Relaxed structures: CrNbVN3

The V and Nb atoms of CrNbVN3 were arranged in different patterns on the sites that they share. All patterns used one cell of 12 atoms with 4 of these sites, and the atoms and the lattice relaxed.

CrNbVN3 (P-6), spin-polarized, relaxed in PBE (VASP):
{"group": "P-6", "cell": {"a": 4.994, "c": 2.806}, "sites": [["Cr", "1a", 0, 0, 0], ["N", "3j", 0.3802, 0.0119, 0], ["Nb", "1d", "1/3", "2/3", 0.5], ["V", "1f", "2/3", "1/3", 0.5]]}
